Relaxed structures: PtAuAgZn

Films of PtAuAgZn with (110) faces were cut to different thicknesses. Each has the bulk's composition, and bare surfaces. The in-plane lattice was held at the bulk's, and all atoms relaxed.

PtAuAgZn (P4mm), relaxed in PBEsol:
{"group": "P4mm", "cell": {"a": 2.856, "c": 7.558}, "sites": [["Ag", "1b", 0.5, 0.5, 0.7331], ["Au", "1a", 0, 0, 0.4576], ["Pt", "1a", 0, 0, 0.9981], ["Zn", "1b", 0.5, 0.5, 0.2128]]}

The (110) surface of PtAuAgZn (P4mm), 4.1 Å film, relaxed in r2SCAN:
8
Lattice="7.5952 0 0 0 4.0801 0 0 0 15.0287" pbc="T T F"
Zn 5.982 0 6.25
Ag 2.026 0 6.547
Au 4.258 2.04 6.522
Pt 7.469 2.04 6.63
Pt 7.469 0 8.398
Au 4.258 0 8.507
Ag 2.026 2.04 8.482
Zn 5.982 2.04 8.779

The (110) surface of PtAuAgZn (P4mm), 4.1 Å film, relaxed in PBEsol:
8
Lattice="7.5572 0 0 0 4.0397 0 0 0 15.0287" pbc="T T F"
Zn 5.939 0 6.272
Au 4.214 2.02 6.542
Ag 2.023 0 6.551
Pt 7.462 2.02 6.636
Pt 7.462 0 8.392
Au 4.214 0 8.487
Ag 2.023 2.02 8.478
Zn 5.939 2.02 8.757

The (110) surface of PtAuAgZn (P4mm), 6.1 Å film, relaxed in r2SCAN:
12
Lattice="7.5952 0 0 0 4.0801 0 0 0 17.0575" pbc="T T F"
Zn 6.029 0 6.319
Ag 1.986 0 6.471
Au 4.277 2.04 6.525
Pt 7.512 2.04 6.601
Au 4.043 0 8.529
Pt 7.59 0 8.529
Ag 2.031 2.04 8.529
Zn 5.934 2.04 8.529
Au 4.277 2.04 10.532
Pt 7.512 2.04 10.457
Ag 1.986 0 10.587
Zn 6.029 0 10.738

The (110) surface of PtAuAgZn (P4mm), 6.1 Å film, relaxed in PBEsol:
12
Lattice="7.5572 0 0 0 4.0397 0 0 0 17.0575" pbc="T T F"
Zn 5.975 0 6.355
Ag 1.996 0 6.498
Au 4.212 2.02 6.549
Pt 7.508 2.02 6.631
Pt 0.012 0 8.529
Au 4.037 0 8.529
Ag 2.035 2.02 8.529
Zn 5.888 2.02 8.529
Pt 7.508 2.02 10.427
Au 4.212 2.02 10.509
Ag 1.996 0 10.559
Zn 5.975 0 10.702

The (110) surface of PtAuAgZn (P4mm), 8.1 Å film, relaxed in r2SCAN:
16
Lattice="7.5952 0 0 0 4.0801 0 0 0 19.0862" pbc="T T F"
Zn 6.041 0 6.253
Ag 1.982 0 6.449
Au 4.332 2.04 6.519
Pt 7.476 2.04 6.613
Pt 0.007 0 8.526
Au 4.063 0 8.511
Ag 2.029 2.04 8.453
Zn 5.945 2.04 8.619
Zn 5.945 0 10.467
Ag 2.029 0 10.633
Pt 0.007 2.04 10.56
Au 4.063 2.04 10.575
Pt 7.476 0 12.473
Au 4.332 0 12.567
Ag 1.982 2.04 12.638
Zn 6.041 2.04 12.833

The (110) surface of PtAuAgZn (P4mm), 8.1 Å film, relaxed in PBEsol:
16
Lattice="7.5572 0 0 0 4.0397 0 0 0 19.0862" pbc="T T F"
Zn 5.988 0 6.31
Ag 1.988 0 6.485
Au 4.264 2.02 6.551
Pt 7.477 2.02 6.643
Pt 0.022 0 8.538
Au 4.046 0 8.519
Ag 2.028 2.02 8.48
Zn 5.903 2.02 8.615
Zn 5.903 0 10.472
Pt 0.022 2.02 10.548
Ag 2.028 0 10.606
Au 4.046 2.02 10.567
Pt 7.477 0 12.443
Au 4.264 0 12.535
Ag 1.988 2.02 12.601
Zn 5.988 2.02 12.776
